Relaxed structures: Ga2Ge2O7

In Ga2Ge2O7, every Ga atom was replaced by Al, Sc or In. Each began in the structure of Ga2Ge2O7, and the atoms and the lattice relaxed within its symmetry.

Al2Ge2O7 (C2/c), relaxed in PBE (VASP):
{"group": "C2/c", "cell": {"a": 7.285, "b": 7.826, "c": 9.817, "beta": 110.64}, "sites": [["Al", "8f", 0.1686, 0.4226, 0.4778], ["Ge", "8f", 0.2382, 0.2483, 0.7942], ["O", "4e", 0, 0.1622, 0.75], ["O", "8f", 0.1008, 0.415, 0.1009], ["O", "8f", 0.2132, 0.2276, 0.3721], ["O", "8f", 0.2174, 0.0671, 0.1037]]}

Sc2Ge2O7 (C2/c), relaxed in PBE (VASP):
{"group": "C2/c", "cell": {"a": 6.614, "b": 8.804, "c": 9.943, "beta": 102.75}, "sites": [["Ge", "8f", 0.2349, 0.4955, 0.2013], ["O", "4e", 0, 0.4623, 0.25], ["O", "8f", 0.0878, 0.0013, 0.1352], ["O", "8f", 0.2262, 0.3385, 0.5991], ["O", "8f", 0.2473, 0.3285, 0.1031], ["Sc", "8f", 0.0013, 0.1902, 0.0024]]}

In2Ge2O7 (C2/m), relaxed in PBE (VASP):
{"group": "C2/m", "cell": {"a": 6.764, "b": 8.973, "c": 5.009, "beta": 102.51}, "sites": [["Ge", "4i", 0.2335, 0.5, 0.4054], ["In", "4g", 0, 0.1922, 0], ["O", "2d", 0, 0.5, 0.5], ["O", "4i", 0.0902, 0, 0.2742], ["O", "8j", 0.2394, 0.3347, 0.2106]]}

Sc2Ge2O7 (C2/c), held on the lattice of Ga2Ge2O7, relaxed in PBE (VASP):
{"group": "C2/c", "cell": {"a": 7.384, "b": 8.105, "c": 9.966, "beta": 111.7}, "sites": [["Ge", "8f", 0.2001, 0.4865, 0.2047], ["O", "4e", 0, 0.4224, 0.25], ["O", "8f", 0.0956, 0.0157, 0.1367], ["O", "8f", 0.1621, 0.3576, 0.5798], ["O", "8f", 0.2289, 0.1889, 0.8721], ["Sc", "8f", 0.0371, 0.1879, 0.9785]]}
